LaLuS2 (P4/mmm)

LaLuS2 was derived from LaYS2 (P4/mmm) by replacing Y by Lu.

Method
Our DFT code relaxed the cell in r2SCAN, with our DFT code's soft PAW datasets, plane waves to 500 eV, Gaussian smearing of 0.1 eV. A copy was also relaxed with the hybrid HSE06 (our DFT code).

Computing times, on virtual CPUs of a shared AMD EPYC server
Method | k-points | One run
r2SCAN (our DFT code) | 10×10×7 | 35 s on 1 CPU
r2SCAN+rVV10 (VASP) | 10×10×7 | not given
HSE06 (our DFT code) | 8×8×6 | 46 s on 4 CPUs
HISS (our DFT code) | 8×8×6 | 48 s on 4 CPUs
One run is the wall time to compute the 4-atom cell from scratch, at fixed geometry with those k-points, plus any analysis of its bands, orbitals and charges, which differs between methods.

The formation energy's elemental references include the S8 molecule. The plasma energy is the unscreened one, from the bands' slopes on the Fermi surface, which was sampled on a fine grid of its own, and not on the k-mesh. It is not the plasmon's energy, which is shifted by transitions between bands. Among metals that have been measured, Drude fits to optical data mostly come within 10% of such values for simple and noble metals. They are up to about 40% lower for transition metals and their compounds, and lower still for strongly correlated ones. The mean over directions is a root mean square. The resistivity is only the part that phonons cause in a perfect, ordered crystal, by the Boltzmann equation with harmonic phonons and no thermal expansion. In tests, half of 74 compounds measured 1.1 to 2 times r2SCAN's value, or 1.2 to 2.1 times PBEsol's, in part from their defects. A quarter measured more, carbides often several times as much, and a few about a third less than was computed. The mean over directions is the inverse of the mean conductivity, and is near a polycrystal's value. HSE06 tends to make a metal's bands too wide and its moments too large, so a GGA is often nearer to measurement.

Structure
The crystal is tetragonal (P4/mmm). Its primitive cell in POSCAR format:
LaLuS2
1.0
4.0038 0 0
0 4.0038 0
0 0 5.6464
S Lu La
2 1 1
Direct
0 0 0.5
0.5 0.5 0
0.5 0.5 0.5
0 0 0

Stability
At 0 K, r2SCAN finds no imaginary vibration in a supercell of 72 atoms.

Properties
Method | Formation energy (eV/atom) | Volume per atom (Å³) | Resistivity from phonons at 300 K (mean over directions), in μΩ cm | Drude plasma energy (mean over directions), in eV
r2SCAN | −2.163 | 22.63 | 35.7 | 6.25
HSE06 | −2.081 | 22.51 | n/a | n/a

It has no band gap in r2SCAN. It has none in HSE06 or HISS either. PBEsol in our DFT code disagrees on the resistivity from phonons at 300 K (mean over directions), giving 23.8 μΩ cm.